Relaxed structures: KBe2BO3F2

A uniaxial stress strained KBe2BO3F2 along [11-20]. Positive strain is tensile. The atoms and the rest of the lattice relaxed, so that the only stress is the imposed one.

KBe2BO3F2 (R32), -1.6% uniaxial strain along [11-20], relaxed in PBEsol (VASP):
{"group": "C2", "cell": {"a": 7.71, "b": 4.361, "c": 6.805, "beta": 111.89}, "sites": [["B", "2b", 0, 0.5009, 0.5], ["Be", "4c", 0.1976, 0, 0.5921], ["F", "4c", 0.2215, 0.497, 0.1651], ["K", "2a", 0, 0.998, 0], ["O", "2b", 0, 0.8147, 0.5], ["O", "4c", 0.1551, 0.3462, 0.5004]]}

KBe2BO3F2 (R32), -0.8% uniaxial strain along [11-20], relaxed in PBEsol (VASP):
{"group": "C2", "cell": {"a": 7.693, "b": 4.397, "c": 6.788, "beta": 112.05}, "sites": [["B", "2b", 0, 0.5004, 0.5], ["Be", "4c", 0.1974, 0, 0.5919], ["F", "4c", 0.2214, 0.4985, 0.1645], ["K", "2a", 0, 0.999, 0], ["O", "2b", 0, 0.8124, 0.5], ["O", "4c", 0.1551, 0.3455, 0.5002]]}

KBe2BO3F2 (R32), +0.8% uniaxial strain along [11-20], relaxed in PBEsol (VASP):
{"group": "C2", "cell": {"a": 7.661, "b": 4.468, "c": 6.753, "beta": 112.36}, "sites": [["B", "2b", 0, 0.4996, 0.5], ["Be", "4c", 0.1971, 0, 0.5916], ["F", "4c", 0.2212, 0.5014, 0.1633], ["K", "2a", 0, 0.0008, 0], ["O", "2b", 0, 0.8079, 0.5], ["O", "4c", 0.1551, 0.3445, 0.4999]]}

KBe2BO3F2 (R32), +1.6% uniaxial strain along [11-20], relaxed in PBEsol (VASP):
{"group": "C2", "cell": {"a": 7.647, "b": 4.503, "c": 6.737, "beta": 112.51}, "sites": [["B", "2b", 0, 0.4993, 0.5], ["Be", "4c", 0.1969, 0.9999, 0.5914], ["F", "4c", 0.2212, 0.5026, 0.1628], ["K", "2a", 0, 0.0014, 0], ["O", "2b", 0, 0.8058, 0.5], ["O", "4c", 0.1551, 0.3441, 0.4998]]}

KBe2BO3F2 (R32), +1.6% uniaxial strain along [11-20], other dimensions held, relaxed in PBEsol (VASP):
{"group": "C2", "cell": {"a": 7.677, "b": 4.503, "c": 6.769, "beta": 112.21}, "sites": [["B", "2b", 0, 0.4997, 0.5], ["Be", "4c", 0.1965, 0, 0.5905], ["F", "4c", 0.2224, 0.5017, 0.1652], ["K", "2a", 0, 0.0007, 0], ["O", "2b", 0, 0.8064, 0.5], ["O", "4c", 0.1549, 0.3448, 0.5002]]}
